Tetragonal MgY2Cu from first principles

MgY2Cu was modelled from MgY2Ag (P4/mmm) by replacing Ag by Cu.

r2SCAN: meta-GGA DFT (our DFT code), gave the structure
HSE06: hybrid DFT (our DFT code), relaxed for itself

Computing times, on virtual CPUs of a shared AMD EPYC server
Method | k-points | One run
r2SCAN (our DFT code) | 11×11×6 | 36 s on 1 CPU
LAK (VASP) | 11×11×6 | not given
OFR2 (VASP) | 11×11×6 | not given
HISS (our DFT code) | 9×9×5 | 37 s on 4 CPUs
HSE06 (our DFT code) | 9×9×5 | 36 s on 4 CPUs
One run is the wall time to compute the 4-atom cell from scratch, at fixed geometry with those k-points, plus any analysis of its bands, orbitals and charges, which differs between methods.

The plasma energy is the unscreened one, from the bands' slopes on the Fermi surface, which was sampled on a fine grid of its own, and not on the k-mesh. It is not the plasmon's energy, which is shifted by transitions between bands. Among metals that have been measured, Drude fits to optical data mostly come within 10% of such values for simple and noble metals. They are up to about 40% lower for transition metals and their compounds, and lower still for strongly correlated ones. The mean over directions is a root mean square. The resistivity is only the part that phonons cause in a perfect, ordered crystal, by the Boltzmann equation with harmonic phonons and no thermal expansion. In tests, half of 74 compounds measured 1.1 to 2 times r2SCAN's value, or 1.2 to 2.1 times PBEsol's, in part from their defects. A quarter measured more, carbides often several times as much, and a few about a third less than was computed. The mean over directions is the inverse of the mean conductivity, and is near a polycrystal's value. HSE06 tends to make a metal's bands too wide and its moments too large, so a GGA is often nearer to measurement.

The crystal is tetragonal (P4/mmm). Its primitive cell in POSCAR format:
MgY2Cu
1.0
3.5195 0 0
0 3.5195 0
0 0 7.885
Mg Y Cu
1 2 1
Direct
0.5 0.5 0
0 0 0.2895
0 0 0.7105
0.5 0.5 0.5

At 0 K, r2SCAN finds no imaginary vibration in a supercell of 128 atoms.

Method | Formation energy (eV/atom) | Volume per atom (Å³) | Resistivity from phonons at 300 K (mean over directions), in μΩ cm | Drude plasma energy (mean over directions), in eV
r2SCAN | −0.170 | 24.42 | 31.1 | 3.93
HSE06 | −0.190 | 24.79 | n/a | n/a

It has no band gap in r2SCAN, and the states at the Fermi level are mainly Y d. It has none in HISS or HSE06 either. PBEsol in our DFT code disagrees on the resistivity from phonons at 300 K (mean over directions), giving 44.5 μΩ cm. Local-orbital LDA in the program SIESTA disagrees on the volume per atom, giving 22.35 Å³.